Magnetic moments of Na2NiCr3O8 (R-3m)

The starting structure is that of Li2NiMn3O8 (R-3m), with Mn replaced by Cr, and Li replaced by Na.

Method
VASP relaxed the atoms and the lattice in PBE+U, with PBE PAW potentials (O, Na_pv, Cr_pv, Ni_pv), a 520 eV cutoff, Gaussian smearing of 0.05 eV, U = 3.7 eV on Cr d, U = 6.2 eV on Ni d and 5×5×5 k-points along the computed cell's own vectors. r2SCAN was run once at that geometry, with no U, from the same starting spins. Its potential for Cr has the 3p shell in the core. The spins are collinear and spin–orbit coupling is left out, so no moment has an orbital part. An atom's moment is the part within a sphere round it, so the atoms' moments needn't add up to the cell's. In a test, such moments on V to Ni lay typically 0.2 to 0.4 μB from measured ordered moments. In a test, a search of spin orders like the one below ended with antiparallel spins for three in four known antiferromagnets, and with parallel ones for seven in eight ferromagnets.

Computing times, on virtual CPUs of a shared server
Method | k-points | Work | Runs | Total CPU time
PBE+U (VASP) | 5×5×5 | 1 cell of 14 atoms, relaxed | 10 | 12 h
r2SCAN (VASP) | 5×5×5 | 1 cell of 14 atoms, fixed geometry | 1 | 29 min
A total includes any relaxation, mostly from another method's geometry, and further runs for band edges, spin states, other properties or references, whose cells and meshes can differ.

The PBE+U formation energy is against the pure elements, each relaxed by the same method but with no U on Cr or Ni. It includes the fitted corrections of Wang et al. (2021) that the Materials Project uses: −0.687 eV for each O, −1.999 eV for each Cr and −2.541 eV for each Ni. In a test on known compounds, such values lay typically 0.05 eV per atom from measured enthalpies, and over 0.18 in one case of ten. It doesn't show whether the crystal is stable against other compounds.

Structure
The crystal is trigonal, R-3m (No. 166, hexagonal axes), with a = 6.014 Å, c = 15.414 Å. These and the sites are of the conventional cell, and the computed one has 14 atoms.

Element | Site | Position | Spin moment in PBE+U (μB) | Spin moment in r2SCAN (μB)
O | 18h | 0.1910, 0.3820, 0.0688 | −0.10 | −0.08
O | 6c | 0, 0, 0.2677 | −0.04 | 0.01
Na | 6c | 0, 0, 0.1269 | 0.00 | 0.00
Cr | 9e | 0, 1/2, 0 | 2.31 | 2.31
Ni | 3b | 0, 0, 1/2 | 1.74 | 1.49

Results
Property | Method and value
Net spin moment of the 14-atom cell | PBE+U gives 8.00 μB, r2SCAN gives 8.00 μB
Formation energy | PBE+U gives −1.913 eV/atom
Volume | PBE+U gives 11.50 Å³ per atom

In PBE+U the state given has parallel spins, and a gap at the computed k-points. Its spins started with sizes of 4 μB on Cr and 3 μB on Ni. The crystal was first relaxed from a start with parallel spins, and two other patterns of signs were then tried at that geometry. The first state is the one given. The nearest other had antiparallel spins that cancel, and lay 16 meV per atom of Cr or Ni above it. An order that wasn't tried may lie lower. The relaxation kept the symmetry of the atoms and their starting spins. Any distortions of under 0.02 Å were then averaged out.